Relaxed structures: HfZrCl8

Biaxial strain was applied to HfZrCl8 in the (100) plane. Positive strain is tensile. Indices refer to the conventional cell of the ordered crystal (P-1). The atoms and the rest of the lattice relaxed, so that the only stress is the imposed one.

HfZrCl8 (P-1), relaxed in PBE+D3(BJ) (VASP):
{"group": "P-1", "cell": {"a": 6.317, "b": 7.397, "c": 11.97, "alpha": 89.99, "beta": 78.62, "gamma": 89.99}, "sites": [["Cl", "2i", 0.0164, 0.6332, 0.2417], ["Cl", "2i", 0.02, 0.8916, 0.7508], ["Cl", "2i", 0.2323, 0.892, 0.9981], ["Cl", "2i", 0.2364, 0.6373, 0.5095], ["Cl", "2i", 0.266, 0.3665, 0.9911], ["Cl", "2i", 0.2704, 0.1088, 0.5022], ["Cl", "2i", 0.4818, 0.1082, 0.7467], ["Cl", "2i", 0.4866, 0.3626, 0.26], ["Hf", "2i", 0.3744, 0.8374, 0.6248], ["Zr", "2i", 0.1243, 0.1674, 0.8748]]}

HfZrCl8 (P-1), -1.2% biaxial strain in the (100) plane, relaxed in PBE+D3(BJ) (VASP):
{"group": "P-1", "cell": {"a": 6.382, "b": 7.308, "c": 11.827, "alpha": 89.99, "beta": 79.66, "gamma": 89.99}, "sites": [["Cl", "2i", 0.014, 0.6303, 0.2448], ["Cl", "2i", 0.0234, 0.89, 0.7479], ["Cl", "2i", 0.2289, 0.8903, 0.001], ["Cl", "2i", 0.2387, 0.6344, 0.5064], ["Cl", "2i", 0.2638, 0.3694, 0.9943], ["Cl", "2i", 0.2737, 0.1105, 0.4993], ["Cl", "2i", 0.4786, 0.1099, 0.7495], ["Cl", "2i", 0.489, 0.3656, 0.2568], ["Hf", "2i", 0.3745, 0.8364, 0.6248], ["Zr", "2i", 0.1244, 0.1684, 0.8748]]}

HfZrCl8 (P-1), -2.4% biaxial strain in the (100) plane, relaxed in PBE+D3(BJ) (VASP):
{"group": "P-1", "cell": {"a": 6.457, "b": 7.219, "c": 11.684, "alpha": 89.99, "beta": 80.56, "gamma": 89.98}, "sites": [["Cl", "2i", 0.012, 0.6271, 0.2476], ["Cl", "2i", 0.0269, 0.8884, 0.7453], ["Cl", "2i", 0.2254, 0.8886, 0.0036], ["Cl", "2i", 0.241, 0.6314, 0.5035], ["Cl", "2i", 0.2618, 0.3724, 0.9972], ["Cl", "2i", 0.2772, 0.1123, 0.4967], ["Cl", "2i", 0.4751, 0.1117, 0.7522], ["Cl", "2i", 0.4914, 0.3687, 0.2539], ["Hf", "2i", 0.3745, 0.8354, 0.6249], ["Zr", "2i", 0.1244, 0.1696, 0.8749]]}

HfZrCl8 (P-1), -3.6% biaxial strain in the (100) plane, relaxed in PBE+D3(BJ) (VASP):
{"group": "P-1", "cell": {"a": 6.553, "b": 7.13, "c": 11.541, "alpha": 89.99, "beta": 81.37, "gamma": 89.96}, "sites": [["Cl", "2i", 0.0092, 0.6237, 0.2503], ["Cl", "2i", 0.0309, 0.8871, 0.7425], ["Cl", "2i", 0.2214, 0.8868, 0.0064], ["Cl", "2i", 0.2437, 0.6284, 0.5006], ["Cl", "2i", 0.2594, 0.3754, 0.0002], ["Cl", "2i", 0.2813, 0.1141, 0.4939], ["Cl", "2i", 0.4712, 0.1133, 0.755], ["Cl", "2i", 0.4942, 0.3719, 0.251], ["Hf", "2i", 0.3745, 0.8345, 0.6249], ["Zr", "2i", 0.1245, 0.1708, 0.8749]]}

HfZrCl8 (P-1), -3.6% biaxial strain in the (100) plane, other dimensions held, relaxed in PBE+D3(BJ) (VASP):
{"group": "P-1", "cell": {"a": 6.308, "b": 7.13, "c": 11.539, "alpha": 89.99, "beta": 79.02, "gamma": 89.99}, "sites": [["Cl", "2i", 0.0123, 0.6233, 0.2496], ["Cl", "2i", 0.0171, 0.8875, 0.7493], ["Cl", "2i", 0.2352, 0.8883, 0], ["Cl", "2i", 0.2407, 0.6268, 0.502], ["Cl", "2i", 0.2615, 0.3768, 0.9992], ["Cl", "2i", 0.2677, 0.1129, 0.5004], ["Cl", "2i", 0.4846, 0.112, 0.7488], ["Cl", "2i", 0.4914, 0.3734, 0.2522], ["Hf", "2i", 0.3743, 0.8315, 0.625], ["Zr", "2i", 0.1242, 0.1738, 0.875]]}
